Relaxed structures: Ge3N4

In Ge3N4, every N atom was replaced by P, As or Sb. Each began in the structure of Ge3N4, and the atoms and the lattice relaxed within its symmetry.

Ge3N4 (P31c), relaxed in PBEsol (our DFT code):
{"group": "P31c", "cell": {"a": 8.23, "c": 5.951}, "sites": [["Ge", "6c", 0.0828, 0.5721, 0.1946], ["Ge", "6c", 0.0854, 0.2534, 0.4914], ["N", "2a", 0, 0, 0.4929], ["N", "2b", "1/3", "2/3", 0.1321], ["N", "6c", 0.0038, 0.3207, 0.2377], ["N", "6c", 0.0442, 0.6568, 0.4666]]}

Ge3N4 (P31c), relaxed in LDA (CP2K):
{"group": "P31c", "cell": {"a": 8.12, "c": 5.874}, "sites": [["Ge", "6c", 0.0826, 0.5719, 0.1945], ["Ge", "6c", 0.0855, 0.2534, 0.4916], ["N", "2a", 0, 0, 0.4925], ["N", "2b", "1/3", "2/3", 0.1345], ["N", "6c", 0.005, 0.3209, 0.237], ["N", "6c", 0.0441, 0.6568, 0.4666]]}

Ge3P4 (P31c), relaxed in PBEsol (our DFT code):
{"group": "P31c", "cell": {"a": 9.839, "c": 7.102}, "sites": [["Ge", "6c", 0.0732, 0.2537, 0.496], ["Ge", "6c", 0.0799, 0.5675, 0.1809], ["P", "2a", 0, 0, 0.1057], ["P", "2b", "1/3", "2/3", 0.0556], ["P", "6c", 0.0031, 0.6709, 0.9231], ["P", "6c", 0.0839, 0.3857, 0.7783]]}

Ge3P4 (P31c), relaxed in r2SCAN (our DFT code):
{"group": "P31c", "cell": {"a": 9.938, "c": 7.217}, "sites": [["Ge", "6c", 0.0749, 0.2556, 0.4904], ["Ge", "6c", 0.0819, 0.5699, 0.1894], ["P", "2a", 0, 0, 0.0819], ["P", "2b", "1/3", "2/3", 0.0719], ["P", "6c", 0.0037, 0.6647, 0.434], ["P", "6c", 0.0708, 0.3779, 0.7671]]}

Ge3P4 (P31c), relaxed in LDA (CP2K):
{"group": "P31c", "cell": {"a": 9.75, "c": 7.052}, "sites": [["Ge", "6c", 0.0733, 0.254, 0.4952], ["Ge", "6c", 0.0802, 0.5679, 0.1822], ["P", "2a", 0, 0, 0.1041], ["P", "2b", "1/3", "2/3", 0.0569], ["P", "6c", 0.002, 0.6696, 0.9242], ["P", "6c", 0.0837, 0.3855, 0.7767]]}

Ge3As4 (P31c), relaxed in r2SCAN (our DFT code):
{"group": "P31c", "cell": {"a": 10.385, "c": 7.512}, "sites": [["As", "2a", 0, 0, 0.096], ["As", "2b", "1/3", "2/3", 0.0666], ["As", "6c", 0.0049, 0.67, 0.9292], ["As", "6c", 0.0783, 0.381, 0.7697], ["Ge", "6c", 0.0747, 0.2541, 0.4902], ["Ge", "6c", 0.08, 0.5682, 0.1887]]}

Ge3As4 (P31c), relaxed in LDA (CP2K):
{"group": "P31c", "cell": {"a": 10.208, "c": 7.303}, "sites": [["As", "2a", 0, 0, 0.1239], ["As", "2b", "1/3", "2/3", 0.0468], ["As", "6c", 0.0078, 0.6766, 0.918], ["As", "6c", 0.0898, 0.3867, 0.7819], ["Ge", "6c", 0.0724, 0.2501, 0.4974], ["Ge", "6c", 0.0783, 0.5656, 0.1778]]}

Ge3Sb4 (P31c), relaxed in r2SCAN (our DFT code):
{"group": "P31c", "cell": {"a": 11.273, "c": 8.027}, "sites": [["Ge", "6c", 0.0714, 0.248, 0.4995], ["Ge", "6c", 0.0746, 0.5636, 0.1729], ["Sb", "2a", 0, 0, 0.1232], ["Sb", "2b", "1/3", "2/3", 0.0557], ["Sb", "6c", 0.0057, 0.6759, 0.916], ["Sb", "6c", 0.0899, 0.3831, 0.7841]]}

Ge3Sb4 (P31c), relaxed in LDA (CP2K):
{"group": "P31c", "cell": {"a": 11.083, "c": 7.837}, "sites": [["Ge", "6c", 0.067, 0.2424, 0.5074], ["Ge", "6c", 0.0713, 0.5592, 0.1599], ["Sb", "2a", 0, 0, 0.1533], ["Sb", "2b", "1/3", "2/3", 0.0397], ["Sb", "6c", 0.0014, 0.6762, 0.9061], ["Sb", "6c", 0.0972, 0.3863, 0.7943]]}
